Relaxed structures: Ti3Al

One point defect at a time was put into Ti3Al: Al vacancy; Ti vacancy (site 1 of 2); B interstitial. The perfect cell has 36 atoms. Its lattice was held, and the atoms relaxed.

Ti3Al (I4/mmm), relaxed in r2SCAN+rVV10:
{"group": "I4/mmm", "cell": {"a": 3.95, "c": 8.471}, "sites": [["Al", "2b", 0, 0, 0.5], ["Ti", "2a", 0, 0, 0], ["Ti", "4d", 0, 0.5, 0.25]]}

A neutral Al vacancy in Ti3Al (I4/mmm), 36-atom cell, relaxed in r2SCAN:
{"group": "I4/mmm", "cell": {"a": 11.878, "c": 8.491}, "sites": [["Al", "8h", 0.1675, 0.1675, 0], ["Al", "8j", 0, 0.3315, 0.5], ["Ti", "2a", 0, 0, 0], ["Ti", "4d", 0, 0.5, 0.25], ["Ti", "8h", 0.1673, 0.1673, 0.5], ["Ti", "8i", 0, 0.3329, 0], ["Ti", "16k", 0.1673, 0.3327, 0.25], ["Ti", "16n", 0, 0.1684, 0.2457]]}

A neutral Al vacancy in Ti3Al (I4/mmm), 36-atom cell, relaxed in PBEsol:
{"group": "I4/mmm", "cell": {"a": 11.792, "c": 8.376}, "sites": [["Al", "8h", 0.1676, 0.1676, 0], ["Al", "8j", 0, 0.3316, 0.5], ["Ti", "2a", 0, 0, 0], ["Ti", "4d", 0, 0.5, 0.25], ["Ti", "8h", 0.1665, 0.1665, 0.5], ["Ti", "8i", 0, 0.3327, 0], ["Ti", "16k", 0.1673, 0.3327, 0.25], ["Ti", "16n", 0, 0.1679, 0.2466]]}

A neutral Al vacancy in Ti3Al (I4/mmm), 36-atom cell, relaxed in r2SCAN+rVV10:
{"group": "I4/mmm", "cell": {"a": 11.85, "c": 8.471}, "sites": [["Al", "8h", 0.1675, 0.1675, 0], ["Al", "8j", 0, 0.3315, 0.5], ["Ti", "2a", 0, 0, 0], ["Ti", "4d", 0, 0.5, 0.25], ["Ti", "8h", 0.1671, 0.1671, 0.5], ["Ti", "8i", 0, 0.3328, 0], ["Ti", "16k", 0.1673, 0.3327, 0.25], ["Ti", "16n", 0, 0.1683, 0.246]]}

A neutral Ti vacancy (site 1 of 2) in Ti3Al (I4/mmm), 36-atom cell, relaxed in r2SCAN:
{"group": "I4/mmm", "cell": {"a": 11.878, "c": 8.491}, "sites": [["Al", "2b", 0, 0, 0.5], ["Al", "8h", 0.1659, 0.1659, 0], ["Al", "8j", 0, 0.3318, 0.5], ["Ti", "4d", 0, 0.5, 0.25], ["Ti", "8h", 0.1643, 0.1643, 0.5], ["Ti", "8i", 0, 0.3356, 0], ["Ti", "16k", 0.1667, 0.3333, 0.25], ["Ti", "16n", 0, 0.1691, 0.2513]]}

A neutral Ti vacancy (site 1 of 2) in Ti3Al (I4/mmm), 36-atom cell, relaxed in PBEsol:
{"group": "I4/mmm", "cell": {"a": 11.792, "c": 8.376}, "sites": [["Al", "2b", 0, 0, 0.5], ["Al", "8h", 0.165, 0.165, 0], ["Al", "8j", 0, 0.3315, 0.5], ["Ti", "4d", 0, 0.5, 0.25], ["Ti", "8h", 0.1646, 0.1646, 0.5], ["Ti", "8i", 0, 0.3358, 0], ["Ti", "16k", 0.1668, 0.3332, 0.25], ["Ti", "16n", 0, 0.1683, 0.251]]}

A neutral Ti vacancy (site 1 of 2) in Ti3Al (I4/mmm), 36-atom cell, relaxed in r2SCAN+rVV10:
{"group": "I4/mmm", "cell": {"a": 11.85, "c": 8.471}, "sites": [["Al", "2b", 0, 0, 0.5], ["Al", "8h", 0.1657, 0.1657, 0], ["Al", "8j", 0, 0.3318, 0.5], ["Ti", "4d", 0, 0.5, 0.25], ["Ti", "8h", 0.1644, 0.1644, 0.5], ["Ti", "8i", 0, 0.3357, 0], ["Ti", "16k", 0.1668, 0.3332, 0.25], ["Ti", "16n", 0, 0.169, 0.2512]]}

A neutral B interstitial in Ti3Al (I4/mmm), 36-atom cell, relaxed in r2SCAN:
{"group": "I4mm", "cell": {"a": 11.878, "c": 8.491}, "sites": [["Al", "2a", 0, 0, 0.1623], ["Al", "8c", 0.1668, 0.1668, 0.6642], ["Al", "8d", 0, 0.3334, 0.1665], ["B", "2a", 0, 0, 0.4125], ["Ti", "2a", 0, 0, 0.6662], ["Ti", "4b", 0, 0.5, 0.4188], ["Ti", "8c", 0.1678, 0.1678, 0.167], ["Ti", "8d", 0, 0.1658, 0.9158], ["Ti", "8d", 0, 0.1794, 0.418], ["Ti", "8d", 0, 0.3347, 0.668], ["Ti", "16e", 0.1645, 0.33, 0.9175]]}

A neutral B interstitial in Ti3Al (I4/mmm), 36-atom cell, relaxed in PBEsol:
{"group": "I4mm", "cell": {"a": 11.792, "c": 8.376}, "sites": [["Al", "2a", 0, 0, 0.1634], ["Al", "8c", 0.1661, 0.1661, 0.6635], ["Al", "8d", 0, 0.334, 0.166], ["B", "2a", 0, 0, 0.4157], ["Ti", "2a", 0, 0, 0.67], ["Ti", "4b", 0, 0.5, 0.4182], ["Ti", "8c", 0.1684, 0.1684, 0.1678], ["Ti", "8d", 0, 0.1658, 0.9176], ["Ti", "8d", 0, 0.1801, 0.416], ["Ti", "8d", 0, 0.3345, 0.6677], ["Ti", "16e", 0.1642, 0.3299, 0.9171]]}

A neutral B interstitial in Ti3Al (I4/mmm), 36-atom cell, relaxed in r2SCAN+rVV10:
{"group": "I4mm", "cell": {"a": 11.85, "c": 8.471}, "sites": [["Al", "2a", 0, 0, 0.162], ["Al", "8c", 0.1668, 0.1668, 0.6641], ["Al", "8d", 0, 0.3334, 0.1664], ["B", "2a", 0, 0, 0.4124], ["Ti", "2a", 0, 0, 0.6665], ["Ti", "4b", 0, 0.5, 0.4188], ["Ti", "8c", 0.1677, 0.1677, 0.1672], ["Ti", "8d", 0, 0.1658, 0.9158], ["Ti", "8d", 0, 0.1796, 0.4181], ["Ti", "8d", 0, 0.3347, 0.668], ["Ti", "16e", 0.1644, 0.33, 0.9175]]}
